Al3In3N4P2 (Amm2)

This crystal was modelled from Al3B3N4P2 (Amm2; itself made from BN by substitution) by replacing B by In.

How was it computed?
The geometry is from PBE+D3(BJ) (VASP, 520 eV cutoff) under symmetry constraints.

Computing times, on virtual CPUs of a shared server
Method | k-points | One run
PBE+D3(BJ) (VASP) | 9×9×5 | 3.5 min on 4 CPUs
r2SCAN+D3(BJ) (VASP) | 9×9×5 | 6.6 min on 8 CPUs
One run is the wall time to compute the 12-atom cell from scratch, at fixed geometry with those k-points, plus any analysis of its bands, orbitals and charges, which differs between methods.

An atom moved by 1.3 Å as the cell relaxed, so its bonds may not be those that it was built with. The cell's proportions changed by 95% as it relaxed. A machine-learned potential finds that this structure, once disturbed, distorts and gains at least 205 meV per atom. The density of states is a broadened average over interpolated bands, and can be 20% or more from the value at the Fermi level itself. The formation energy's elemental references include orthorhombic P. A review of the runs doubts the density of states, as the average over energy may be far from the value at the Fermi level itself, and can even change the other way.

Where are the atoms?
Orthorhombic, Amm2 (No. 38), with a = 4.402 Å, b = 3.555 Å, c = 24.734 Å
In 2a (0, 0, 0.0788), 2b (1/2, 0, 0.6332), 2b (1/2, 0, 0.2683)
N 2a (0, 0, 0.6354), 2a (0, 0, 0.2489), 2b (1/2, 0, 0.7180), 2a (0, 0, 0.9398)
Al 2b (1/2, 0, 0.9367), 2a (0, 0, 0.7180), 2a (0, 0, 0.4147)
P 2b (1/2, 0, 0.0336), 2b (1/2, 0, 0.3745)

What does the calculation predict?
Method | Formation energy (eV/atom) | Volume per atom (Å³) | Density of states within 0.4 eV of E_F (states/eV per atom)
PBE+D3(BJ) | −0.114 | 16.13 | 0.16

It has no band gap in PBE+D3(BJ), and the states at the Fermi level are mainly N p and P p.